Ti2Zn2InGa (P-6m2)

This crystal was derived from Ti2Pd2InGa (P-6m2) by replacing Pd by Zn.

Structure relaxed by r2SCAN in our DFT code. Relaxed separately: PBEsol (our DFT code).

Computing times, on virtual CPUs of a shared AMD EPYC server
Method | k-points | One run
r2SCAN (our DFT code) | 9×9×6 | 38 s on 1 CPU
PBEsol (our DFT code) | 9×9×6 | 26 s on 1 CPU
OFR2 (VASP) | 9×9×6 | not given
SCAN (GPAW) | 9×9×6 | not given
HSE06 (our DFT code) | 7×7×5 | 58 s on 2 CPUs
One run is the wall time to compute the 6-atom cell from scratch, at fixed geometry with those k-points, plus any analysis of its bands, orbitals and charges, which differs between methods.

The plasma energy is the unscreened one, from the bands' slopes on the Fermi surface, which was sampled on a fine grid of its own, and not on the k-mesh. It is not the plasmon's energy, which is shifted by transitions between bands. Among metals that have been measured, Drude fits to optical data mostly come within 10% of such values for simple and noble metals. They are up to about 40% lower for transition metals and their compounds, and lower still for strongly correlated ones. The mean over directions is a root mean square. The product ρλ of resistivity and mean free path follows from the Fermi surface alone, which was sampled on a fine grid of its own, and not on the k-mesh. It assumes one mean free path λ for all electrons, and gives neither ρ nor λ by itself. The smaller it is, the less resistivity a thin film's or wire's surfaces add. As a guide to real films it is rough: among metals that have been measured, fits to resistivity against thickness match it for some, and are larger for most, at times tenfold. The mean over directions is a harmonic one.

Formation energy (eV/atom): r2SCAN gives −0.256, PBEsol gives −0.242
Volume per atom (Å³): r2SCAN gives 16.34, PBEsol gives 16.03
Drude plasma energy (mean over directions), in eV: r2SCAN gives 1.71, PBEsol gives 1.72
Resistivity times mean free path, ρλ (mean over directions), in 10⁻¹⁶ Ω m²: r2SCAN gives 57.1, PBEsol gives 54.0

It has no band gap in r2SCAN, and the states at the Fermi level are mainly Ti d. It has none in HSE06 either.

At 0 K, r2SCAN finds no imaginary vibration in a supercell of 108 atoms, though the machine-learned potential PET-OMAD-S finds it unstable, with imaginary vibration at the zone centre (down to 39i cm⁻¹).

The crystal is hexagonal (P-6m2). Its primitive cell in JSON:
{"lattice_angstrom": [[4.3495, 0.0, 0.0], [-2.1748, 3.7668, 0.0], [0.0, 0.0, 5.9845]], "species": ["Ti", "Ti", "Ga", "Zn", "Zn", "In"], "fractional": [[0.0, 0.0, 0.2349], [0.0, 0.0, 0.7651], [0.6667, 0.3333, 0.0], [0.3333, 0.6667, 0.0], [0.6667, 0.3333, 0.5], [0.3333, 0.6667, 0.5]]}